Computed properties of Li2ScTaCo4 (R-3m)

This crystal was modelled from Li2ScTaRh4 (R-3m; itself made from LiHfRh2 by substitution) by replacing Rh by Co.

Structure relaxed by PBE in the program VASP. Relaxed separately: the machine-learned potential MACE-MPA-0.

Computing times, on virtual CPUs of a shared server
Method | k-points | One run
PBE (VASP) | 10×10×10 | 3.4 min on 2 CPUs
rSCAN (VASP) | 10×10×10 | 4.2 min on 12 CPUs
MACE-MPA-0 | n/a | under 1 s on 1 CPU
One run is the wall time to compute the 8-atom cell from scratch, at fixed geometry with those k-points, plus any analysis of its bands, orbitals and charges, which differs between methods.

The density of states is a broadened average over interpolated bands, and can be 20% or more from the value at the Fermi level itself. The properties listed below are for a state with no moment on Co.

The crystal is trigonal (R-3m). Its primitive cell in extended XYZ format, in Å:
8
Lattice="-4.1686 0 0 2.0843 3.6101 0 2.0843 -1.2034 -6.7999" pbc="T T T"
Li 0 2.407 -1.693
Li 0 0 -5.106
Sc 0 0 0
Co -2.084 1.203 -0.921
Co 2.084 1.203 -5.879
Co 0 2.407 -4.186
Co 0 0 -2.614
Ta 2.084 1.203 -3.4

Property | Method and value
Formation energy (eV/atom) | PBE gives −0.008, MACE-MPA-0 gives −0.011
Volume per atom (Å³) | PBE gives 12.79, MACE-MPA-0 gives 13.02
Bulk modulus (GPa) | MACE-MPA-0 gives 133
Density of states at E_F (states/eV per atom) | PBE gives 0.74

It has no band gap in PBE, and the states at the Fermi level are mainly Co d.

At 0 K, MACE-MPA-0 finds no imaginary vibration in a supercell of 32 atoms.